Relaxed structures: LuRuZn4

In LuRuZn4, every Ru atom was replaced by Fe or Ni. Each began in the structure of LuRuZn4, and the atoms and the lattice relaxed within its symmetry.

LuRuZn4 (F-43m), relaxed in rMS-RPBEl (VASP):
{"group": "F-43m", "cell": {"a": 7.123}, "sites": [["Lu", "4a", 0, 0, 0], ["Ru", "4c", 0.25, 0.25, 0.25], ["Zn", "16e", 0.1238, 0.1238, 0.6238]]}

LuRuZn4 (F-43m), relaxed in HISS (our DFT code):
{"group": "F-43m", "cell": {"a": 7.125}, "sites": [["Lu", "4a", 0, 0, 0], ["Ru", "4c", 0.25, 0.25, 0.25], ["Zn", "16e", 0.1234, 0.1234, 0.6234]]}

LuFeZn4 (F-43m), spin-polarized, relaxed in PBEsol (our DFT code):
{"group": "F-43m", "cell": {"a": 7.046}, "sites": [["Fe", "4c", 0.25, 0.25, 0.25], ["Lu", "4a", 0, 0, 0], ["Zn", "16e", 0.1238, 0.1238, 0.6238]]}

LuFeZn4 (F-43m), spin-polarized, relaxed in rMS-RPBEl (VASP):
{"group": "F-43m", "cell": {"a": 7.149}, "sites": [["Fe", "4c", 0.25, 0.25, 0.25], ["Lu", "4a", 0, 0, 0], ["Zn", "16e", 0.124, 0.124, 0.624]]}

LuFeZn4 (F-43m), spin-polarized, relaxed in HISS (our DFT code):
{"group": "F-43m", "cell": {"a": 7.264}, "sites": [["Fe", "4c", 0.25, 0.25, 0.25], ["Lu", "4a", 0, 0, 0], ["Zn", "16e", 0.1238, 0.1238, 0.6238]]}

LuFeZn4 (F-43m), spin-polarized, relaxed in HSE06 (our DFT code):
{"group": "F-43m", "cell": {"a": 7.294}, "sites": [["Fe", "4c", 0.25, 0.25, 0.25], ["Lu", "4a", 0, 0, 0], ["Zn", "16e", 0.1239, 0.1239, 0.6239]]}

LuNiZn4 (F-43m), relaxed in PBEsol (our DFT code):
{"group": "F-43m", "cell": {"a": 7.089}, "sites": [["Lu", "4a", 0, 0, 0], ["Ni", "4c", 0.25, 0.25, 0.25], ["Zn", "16e", 0.1241, 0.1241, 0.6241]]}

LuNiZn4 (F-43m), relaxed in rMS-RPBEl (VASP):
{"group": "F-43m", "cell": {"a": 7.168}, "sites": [["Lu", "4a", 0, 0, 0], ["Ni", "4c", 0.25, 0.25, 0.25], ["Zn", "16e", 0.1241, 0.1241, 0.6241]]}

LuNiZn4 (F-43m), relaxed in HISS (our DFT code):
{"group": "F-43m", "cell": {"a": 7.197}, "sites": [["Lu", "4a", 0, 0, 0], ["Ni", "4c", 0.25, 0.25, 0.25], ["Zn", "16e", 0.1238, 0.1238, 0.6238]]}

LuNiZn4 (F-43m), relaxed in HSE06 (our DFT code):
{"group": "F-43m", "cell": {"a": 7.229}, "sites": [["Lu", "4a", 0, 0, 0], ["Ni", "4c", 0.25, 0.25, 0.25], ["Zn", "16e", 0.1239, 0.1239, 0.6239]]}

LuNiZn4 (F-43m), held on the lattice of LuRuZn4, relaxed in r2SCAN (our DFT code):
{"group": "F-43m", "cell": {"a": 7.098}, "sites": [["Lu", "4a", 0, 0, 0], ["Ni", "4c", 0.25, 0.25, 0.25], ["Zn", "16e", 0.124, 0.124, 0.624]]}

LuNiZn4 (F-43m), held on the lattice of LuRuZn4, relaxed in PBEsol (our DFT code):
{"group": "F-43m", "cell": {"a": 7.057}, "sites": [["Lu", "4a", 0, 0, 0], ["Ni", "4c", 0.25, 0.25, 0.25], ["Zn", "16e", 0.1241, 0.1241, 0.6241]]}

LuNiZn4 (F-43m), held on the lattice of LuRuZn4, relaxed in rMS-RPBEl (VASP):
{"group": "F-43m", "cell": {"a": 7.123}, "sites": [["Lu", "4a", 0, 0, 0], ["Ni", "4c", 0.25, 0.25, 0.25], ["Zn", "16e", 0.1241, 0.1241, 0.6241]]}

LuNiZn4 (F-43m), held on the lattice of LuRuZn4, relaxed in HISS (our DFT code):
{"group": "F-43m", "cell": {"a": 7.125}, "sites": [["Lu", "4a", 0, 0, 0], ["Ni", "4c", 0.25, 0.25, 0.25], ["Zn", "16e", 0.1238, 0.1238, 0.6238]]}

LuNiZn4 (F-43m), held on the lattice of LuRuZn4, relaxed in HSE06 (our DFT code):
{"group": "F-43m", "cell": {"a": 7.158}, "sites": [["Lu", "4a", 0, 0, 0], ["Ni", "4c", 0.25, 0.25, 0.25], ["Zn", "16e", 0.1239, 0.1239, 0.6239]]}
